Crystal record: V5MoN6 (P-62m)

This crystal was built from W5MoN6 (P-62m; itself made from WN by substitution) by replacing W by V.

The geometry is from r2SCAN (our DFT code, 500 eV cutoff) under symmetry constraints. Values from PBEsol (our DFT code) follow a separate relaxation.

Computing times, on virtual CPUs of a shared Intel Xeon server
Method | k-points | One run
r2SCAN (our DFT code) | 7×7×6 | 38 s on 1 CPU
PBEsol (our DFT code) | 7×7×6 | 47 s on 1 CPU
HSE06 (VASP) | 6×6×6 | not given
PBEsol+DMFT (w2dynamics) | 12×12×8 | not given
One run is the wall time to compute the 12-atom cell from scratch, at fixed geometry with those k-points, plus any analysis of its bands, orbitals and charges, which differs between methods. HSE06 (VASP) takes its exact exchange from every second k-point along each axis. DMFT's k-points and times are for primitive cells, which can have fewer atoms, and one run covers its bands and all the iterations of its loop.

The resistivity is only the part that phonons cause in a perfect, ordered crystal, by the Boltzmann equation with harmonic phonons and no thermal expansion. In tests, half of 74 compounds measured 1.1 to 2 times r2SCAN's value, or 1.2 to 2.1 times PBEsol's, in part from their defects. A quarter measured more, carbides often several times as much, and a few about a third less than was computed. The mean over directions is the inverse of the mean conductivity, and is near a polycrystal's value.

The crystal is hexagonal (P-62m). Its primitive cell in extended XYZ format, in Å:
12
Lattice="4.7734 0 0 -2.3867 4.1339 0 0 0 5.3213" pbc="T T T"
N 3.158 0 1.344
N 3.158 0 3.977
N 0.808 1.399 1.344
N 0.808 1.399 3.977
N -1.579 2.735 1.344
N -1.579 2.735 3.977
Mo 0 0 0
V 0 2.756 2.661
V 0 2.756 0
V 0 0 2.661
V 2.387 1.378 2.661
V 2.387 1.378 0

Property | Method and value
Formation energy (eV/atom) | r2SCAN gives −1.233, PBEsol gives −1.265
Volume per atom (Å³) | r2SCAN gives 8.75, PBEsol gives 8.60
Resistivity from phonons at 300 K (mean over directions), in μΩ cm | r2SCAN gives 11.1, PBEsol gives 9.3
Bulk modulus (GPa) | PBEsol gives 366

It has no band gap in r2SCAN, and the states at the Fermi level are mainly V d. It has none in HSE06 either. Dynamical mean-field theory (PBEsol+DMFT in w2dynamics; U = 3.7 eV and J = 0.53 eV on Mo d; U = 5.8 eV and J = 0.64 eV on V d; a static U of 6 eV on N p) describes the paramagnet at 600 K. Such results depend on U and J, and some true Mott insulators stay metals. The paramagnet is a Fermi liquid. It has a mass enhancement of 1.2 and no large unscreened d moment.

At 0 K, r2SCAN finds no imaginary vibration in a supercell of 216 atoms.